Relaxed structures: TiNb4C2N3

In TiNb4C2N3 at 5 GPa, every Ti atom was replaced by Zr or Mo. Each began in the structure of TiNb4C2N3, and the atoms and the lattice relaxed at 5 GPa within its symmetry.

ZrNb4C2N3 (R-3m), at 5 GPa, relaxed in PBE (Quantum ESPRESSO):
{"group": "R-3m", "cell": {"a": 3.158, "c": 38.602}, "sites": [["C", "6c", 0, 0, 0.2032], ["N", "3a", 0, 0, 0], ["N", "6c", 0, 0, 0.3974], ["Nb", "6c", 0, 0, 0.0983], ["Nb", "6c", 0, 0, 0.301], ["Zr", "3b", 0, 0, 0.5]]}

MoNb4C2N3 (R-3m), at 5 GPa, relaxed in PBE (Quantum ESPRESSO):
{"group": "R-3m", "cell": {"a": 3.105, "c": 38.228}, "sites": [["C", "6c", 0, 0, 0.1994], ["Mo", "3b", 0, 0, 0.5], ["N", "3a", 0, 0, 0], ["N", "6c", 0, 0, 0.4], ["Nb", "6c", 0, 0, 0.1009], ["Nb", "6c", 0, 0, 0.2997]]}
